Relaxed structures: TiNbSi4

In TiNbSi4, a fraction x of the Nb atoms was replaced by Ta. Every composition used one cell of 12 atoms with 2 of these sites, and the atoms and the lattice relaxed.

TiNbSi4 (P21/m), relaxed in r2SCAN (VASP):
{"group": "P2_1/m", "cell": {"a": 7.084, "b": 3.577, "c": 7.117, "beta": 104.43}, "sites": [["Nb", "2e", 0.0546, 0.25, 0.2139], ["Si", "2e", 0.1284, 0.75, 0.5024], ["Si", "2e", 0.2253, 0.25, 0.8827], ["Si", "2e", 0.2828, 0.75, 0.1129], ["Si", "2e", 0.3786, 0.25, 0.5038], ["Ti", "2e", 0.4491, 0.75, 0.7908]]}

TiNbSi4 (P21/m), relaxed in WC (SIESTA):
{"group": "P2_1/m", "cell": {"a": 7.053, "b": 3.58, "c": 7.098, "beta": 104.61}, "sites": [["Nb", "2e", 0.2124, 0.75, 0.0542], ["Si", "2e", 0.1167, 0.25, 0.2841], ["Si", "2e", 0.1212, 0.25, 0.7753], ["Si", "2e", 0.4955, 0.25, 0.6213], ["Si", "2e", 0.4973, 0.75, 0.8714], ["Ti", "2e", 0.2076, 0.75, 0.5505]]}

Ti2TaNbSi8 (Pm), relaxed in WC (SIESTA):
{"group": "Pm", "cell": {"a": 7.05, "b": 3.579, "c": 7.096, "beta": 104.62}, "sites": [["Nb", "1a", 0.7871, 0, 0.9458], ["Si", "1a", 0.1169, 0, 0.2841], ["Si", "1a", 0.1216, 0, 0.7751], ["Si", "1a", 0.4953, 0, 0.6213], ["Si", "1a", 0.5027, 0, 0.1286], ["Si", "1b", 0.4967, 0.5, 0.8713], ["Si", "1b", 0.5043, 0.5, 0.3786], ["Si", "1b", 0.8786, 0.5, 0.2244], ["Si", "1b", 0.8834, 0.5, 0.7165], ["Ta", "1b", 0.2123, 0.5, 0.0543], ["Ti", "1a", 0.7928, 0, 0.4496], ["Ti", "1b", 0.2084, 0.5, 0.5503]]}

TiTaSi4 (P21/m), relaxed in r2SCAN (VASP):
{"group": "P2_1/m", "cell": {"a": 7.08, "b": 3.574, "c": 7.109, "beta": 104.45}, "sites": [["Si", "2e", 0.1285, 0.75, 0.5028], ["Si", "2e", 0.225, 0.25, 0.8823], ["Si", "2e", 0.2825, 0.75, 0.1135], ["Si", "2e", 0.3785, 0.25, 0.5038], ["Ta", "2e", 0.0545, 0.25, 0.2141], ["Ti", "2e", 0.4491, 0.75, 0.7902]]}

TiTaSi4 (P21/m), relaxed in WC (SIESTA):
{"group": "P2_1/m", "cell": {"a": 7.045, "b": 3.578, "c": 7.096, "beta": 104.63}, "sites": [["Si", "2e", 0.117, 0.25, 0.2836], ["Si", "2e", 0.1217, 0.25, 0.7755], ["Si", "2e", 0.4955, 0.25, 0.6214], ["Si", "2e", 0.4969, 0.75, 0.8714], ["Ta", "2e", 0.2127, 0.75, 0.0542], ["Ti", "2e", 0.2079, 0.75, 0.5503]]}
